Computed properties of Cs2CdPb (Cmcm)

The starting structure is a calculated one from the Open Quantum Materials Database.

Structure relaxed by HSE06 in our DFT code. Relaxed separately: r2SCAN (our DFT code), the machine-learned potential MACE-MPA-0 and PBEsol (our DFT code).

Computing times, on virtual CPUs of a shared AMD EPYC server
Method | k-points | One run
HSE06 (our DFT code) | 4×4×4 | 68 s on 4 CPUs
HSE06 (VASP) | 2×2×2 | not given
PBEsol (our DFT code) | 4×4×4 | 35 s on 1 CPU
r2SCAN (our DFT code) | 4×4×4 | 59 s on 1 CPU
r2SCAN+rVV10+SOC (our DFT code) | 4×4×4 | 36 s on 4 CPUs
TASK (VASP) | 4×4×4 | not given
DD-RSH-CAM (our DFT code) | 2×2×2 | 65 s on 1 CPU
MACE-MPA-0 | n/a | under 1 s on 1 CPU
One run is the wall time to compute the 8-atom cell from scratch, at fixed geometry with those k-points, plus any analysis of its bands, orbitals and charges, which differs between methods. One run of DD-RSH-CAM (our DFT code) leaves out the run for its permittivity. Semilocal runs correct the energies, forces and stresses of HSE06 (VASP) for a coarse k-mesh, and a single run's time leaves them out.

The crystal is orthorhombic (Cmcm). Its primitive cell in extended XYZ format, in Å:
8
Lattice="6.1219 -4.4777 0 6.1219 4.4777 0 0 0 7.1712" pbc="T T T"
Cd 0 0 0
Cd 0 0 3.586
Cs 8.187 -1.341 1.793
Cs 4.057 1.341 5.378
Cs 8.187 1.341 5.378
Cs 4.057 -1.341 1.793
Pb 6.122 2.249 1.793
Pb 6.122 -2.249 5.378

At 0 K, PBEsol finds no imaginary vibration at the zone centre.

Property | HSE06 | r2SCAN | MACE-MPA-0 | PBEsol
Formation energy (eV/atom) | −0.212 | −0.293 | −0.141 | −0.178
Bulk modulus (GPa) | n/a | n/a | 10 | 11
Shear modulus (GPa) | n/a | n/a | 5 | 5